Relaxed structures: MgCdZn4O6

In MgCdZn4O6, one O atom in 18 (site 3 of 6) was replaced by N or S. All runs used one cell of 36 atoms, in which the atoms and the lattice relaxed.

N substituting for O (site 3 of 6) in MgCdZn4O6 (P3m1), 1 in 18, spin-polarized, relaxed in LDA (VASP):
{"group": "P31m", "cell": {"a": 5.611, "c": 15.946}, "sites": [["Cd", "3c", 0, 0.665, 0.3387], ["Mg", "1a", 0, 0, 0.5105], ["Mg", "2b", "1/3", "2/3", 0.5136], ["N", "1a", 0, 0, 0.6368], ["O", "1a", 0, 0, 0.2755], ["O", "1a", 0, 0, 0.9552], ["O", "2b", "1/3", "2/3", 0.2741], ["O", "2b", "1/3", "2/3", 0.6372], ["O", "2b", "1/3", "2/3", 0.9567], ["O", "3c", 0, 0.6639, 0.4744], ["O", "3c", 0, 0.664, 0.7972], ["O", "3c", 0, 0.6674, 0.116], ["Zn", "1a", 0, 0, 0.155], ["Zn", "1a", 0, 0, 0.8318], ["Zn", "2b", "1/3", "2/3", 0.1538], ["Zn", "2b", "1/3", "2/3", 0.8337], ["Zn", "3c", 0, 0.6677, 0.9935], ["Zn", "3c", 0, 0.6754, 0.6732]]}

S substituting for O (site 3 of 6) in MgCdZn4O6 (P3m1), 1 in 18, relaxed in LDA (VASP):
{"group": "P31m", "cell": {"a": 5.675, "c": 16.075}, "sites": [["Cd", "3c", 0, 0.6583, 0.3333], ["Mg", "1a", 0, 0, 0.4899], ["Mg", "2b", "1/3", "2/3", 0.5102], ["O", "1a", 0, 0, 0.2776], ["O", "1a", 0, 0, 0.9549], ["O", "2b", "1/3", "2/3", 0.2706], ["O", "2b", "1/3", "2/3", 0.6338], ["O", "2b", "1/3", "2/3", 0.9622], ["O", "3c", 0, 0.6582, 0.8022], ["O", "3c", 0, 0.6591, 0.4692], ["O", "3c", 0, 0.6702, 0.1171], ["S", "1a", 0, 0, 0.6371], ["Zn", "1a", 0, 0, 0.1569], ["Zn", "1a", 0, 0, 0.832], ["Zn", "2b", "1/3", "2/3", 0.1509], ["Zn", "2b", "1/3", "2/3", 0.8415], ["Zn", "3c", 0, 0.6258, 0.6808], ["Zn", "3c", 0, 0.6717, 0.9958]]}
